Relaxed structures: Pb2SSe

In Pb2SSe, every Pb atom was replaced by Zn, Ge, Sn or Hg. Each began in the structure of Pb2SSe, and the atoms and the lattice relaxed within its symmetry.

Pb2SSe (R-3m), relaxed in LDA (VASP):
{"group": "R-3m", "cell": {"a": 4.208, "c": 20.601}, "sites": [["Pb", "6c", 0, 0, 0.2533], ["S", "3a", 0, 0, 0], ["Se", "3b", 0, 0, 0.5]]}

Zn2SSe (R-3m), unstable to distortion according to a learned potential, relaxed in LDA (VASP):
{"group": "R-3m", "cell": {"a": 3.594, "c": 17.802}, "sites": [["S", "3a", 0, 0, 0], ["Se", "3b", 0, 0, 0.5], ["Zn", "6c", 0, 0, 0.2543]]}

Sn2SSe (R-3m), relaxed in LDA (VASP):
{"group": "R-3m", "cell": {"a": 4.104, "c": 20.059}, "sites": [["S", "3a", 0, 0, 0], ["Se", "3b", 0, 0, 0.5], ["Sn", "6c", 0, 0, 0.2535]]}

Hg2SSe (R-3m), unstable to distortion according to a learned potential, relaxed in LDA (VASP):
{"group": "R-3m", "cell": {"a": 3.904, "c": 19.181}, "sites": [["Hg", "6c", 0, 0, 0.2532], ["S", "3a", 0, 0, 0], ["Se", "3b", 0, 0, 0.5]]}

Hg2SSe (R3m), held on the lattice of Pb2SSe, relaxed in LDA (VASP):
{"group": "R3m", "cell": {"a": 4.207, "c": 20.598}, "sites": [["Hg", "3a", 0, 0, 0.0562], ["Hg", "3a", 0, 0, 0.5668], ["S", "3a", 0, 0, 0.2525], ["Se", "3a", 0, 0, 0.7577]]}
